Relaxed structures: InAlAsSb

One point defect at a time was put into InAlAsSb: Sb-on-Al antisite; As vacancy. The perfect cell has 36 atoms. Its lattice was held, and the atoms relaxed.

A neutral Sb-on-Al antisite in InAlAsSb (P3m1), 36-atom cell, relaxed in LDA (VASP):
{"group": "R3m", "cell": {"a": 12.784, "c": 21.25}, "sites": [["Al", "3a", 0, 0, 0.2225], ["Al", "3a", 0, 0, 0.5623], ["Al", "18c", 0.0059, 0.3334, 0.2274], ["As", "9b", 0.0828, 0.5414, 0.5927], ["As", "9b", 0.1103, 0.2206, 0.2582], ["As", "9b", 0.1109, 0.2218, 0.5936], ["In", "9b", 0.1053, 0.5527, 0.7146], ["In", "9b", 0.1087, 0.5543, 0.3836], ["In", "9b", 0.1102, 0.2205, 0.3811], ["Sb", "3a", 0, 0, 0.0962], ["Sb", "3a", 0, 0, 0.4371], ["Sb", "3a", 0, 0, 0.7691], ["Sb", "3a", 0, 0, 0.9036], ["Sb", "18c", 0.001, 0.3321, 0.4367]]}

A neutral As vacancy in InAlAsSb (P3m1), 36-atom cell, relaxed in LDA (VASP):
{"group": "R3m", "cell": {"a": 12.784, "c": 21.25}, "sites": [["Al", "9b", 0.2163, 0.4327, 0.6818], ["Al", "9b", 0.2184, 0.1092, 0.3351], ["Al", "9b", 0.2221, 0.4442, 0.3434], ["As", "3a", 0, 0, 0.3729], ["As", "3a", 0, 0, 0.7089], ["As", "18c", 0.0025, 0.3393, 0.0403], ["In", "3a", 0, 0, 0.0506], ["In", "3a", 0, 0, 0.4949], ["In", "3a", 0, 0, 0.8323], ["In", "18c", 0.0097, 0.3381, 0.831], ["Sb", "9b", 0.1742, 0.0871, 0.2075], ["Sb", "9b", 0.2211, 0.4422, 0.555], ["Sb", "9b", 0.2219, 0.4438, 0.218]]}
